Crystal record: CTiO4 (I41/amd)

This crystal was built from GeSiO4 (I41md; itself made from SiO2 by substitution) by replacing Si by Ti, then replacing Ge by C.

How was it computed?
We optimised the atoms and lattice with plane-wave PBE in VASP, keeping the symmetry. We then ran rSCAN (GPAW) on the result. For comparison we relaxed it with the machine-learned potential MACE-MPA-0.

An atom moved by 1.0 Å as the cell relaxed, so its bonds may not be those that it was built with. The formation energy's elemental references include diamond-cubic C.

What does the calculation predict?
Property | Method and value
Band gap (eV) | PBE gives 2.11, rSCAN gives 2.45
Formation energy (eV/atom) | PBE gives −1.997, MACE-MPA-0 gives −2.104
Volume per atom (Å³) | PBE gives 8.62, MACE-MPA-0 gives 8.68
Mean static permittivity | PBE gives 19.1
Bulk modulus (GPa) | MACE-MPA-0 gives 187
Mean electronic permittivity | PBE gives 6.22
Shear modulus (GPa) | MACE-MPA-0 gives 106
Highest TO phonon at Γ (cm⁻¹) | PBE gives 976, MACE-MPA-0 gives 959

In PBE the gap is indirect; the valence edge is mainly O p; the conduction edge is mainly Ti d.

What is known of its stability?
At 0 K, PBE finds no imaginary vibration at the zone centre.

Where are the atoms?
Tetragonal, I41/amd (No. 141, origin choice 1), with a = 6.280 Å, c = 5.245 Å
O 16h (0.170, 0, 0.172)
Ti 4b (0, 0, 1/2)
C 4a (0, 0, 0)

Ti has 8 O at 2.02 to 2.11 Å; C has 4 O at 1.40 Å.

Computing times, on virtual CPUs of a shared server
Method | k-points | One run
PBE (VASP) | 6×6×6 | not given
rSCAN (GPAW) | 6×6×6 | 3.7 min on 6 CPUs
MACE-MPA-0 | n/a | under 1 s on 1 CPU
One run is the wall time to compute the 12-atom cell from scratch, at fixed geometry with those k-points, plus any analysis of its bands, orbitals and charges, which differs between methods.